Relaxed structures: MnFe2Ni3

Films of MnFe2Ni3 with (010) faces were cut to different thicknesses. Each has the bulk's composition, and bare surfaces. Indices refer to the conventional cell of the ordered crystal (Amm2). The in-plane lattice was held at the bulk's, and all atoms relaxed.

The (010) surface of MnFe2Ni3 (Amm2), 3.4 Å film, spin-polarized, relaxed in PBEsol:
12
Lattice="10.7784 0 0 0 3.5207 0 0 0 14.7168" pbc="T T F"
Mn 1.688 0 6.021
Fe 3.864 1.76 6.414
Ni 10.645 1.76 6.416
Ni 5.529 0 6.736
Ni 8.827 0 6.818
Fe 7.173 1.76 6.814
Ni 3.438 0 7.899
Fe 1.783 1.76 7.903
Ni 0.139 0 7.981
Ni 5.255 1.76 8.301
Fe 9.253 1.76 8.302
Mn 7.077 0 8.696

The (010) surface of MnFe2Ni3 (Amm2), 5.2 Å film, spin-polarized, relaxed in PBEsol:
18
Lattice="10.7784 0 0 0 3.5207 0 0 0 16.4336" pbc="T T F"
Mn 1.68 0 6.311
Fe 7.2 1.76 6.405
Ni 5.4 0 6.559
Ni 8.971 0 6.566
Fe 3.704 1.76 6.557
Ni 10.714 1.76 6.557
Ni 0.05 0 8.217
Ni 3.591 0 8.217
Mn 7.173 0 8.217
Fe 1.799 1.76 8.217
Ni 5.416 1.76 8.217
Fe 9.028 1.76 8.217
Ni 5.4 0 9.875
Ni 8.971 0 9.867
Fe 3.704 1.76 9.876
Ni 10.714 1.76 9.876
Fe 7.2 1.76 10.029
Mn 1.68 0 10.123

The (010) surface of MnFe2Ni3 (Amm2), 6.9 Å film, spin-polarized, relaxed in PBEsol:
24
Lattice="10.7784 0 0 0 3.5207 0 0 0 18.1505" pbc="T T F"
Mn 1.667 0 6.331
Fe 7.207 1.76 6.54
Ni 10.665 1.76 6.543
Ni 5.459 0 6.586
Ni 8.924 0 6.605
Fe 3.745 1.76 6.57
Ni 3.627 0 8.149
Fe 1.79 1.76 8.113
Ni 10.765 0 8.177
Fe 9.021 1.76 8.246
Mn 7.165 0 8.321
Ni 5.414 1.76 8.252
Mn 1.776 0 9.829
Ni 0.025 1.76 9.898
Fe 3.632 1.76 9.905
Ni 5.376 0 9.973
Ni 9.016 0 10.001
Fe 7.179 1.76 10.038
Ni 3.535 0 11.546
Ni 0.07 0 11.564
Fe 1.818 1.76 11.611
Ni 5.276 1.76 11.607
Fe 9.134 1.76 11.58
Mn 7.056 0 11.819
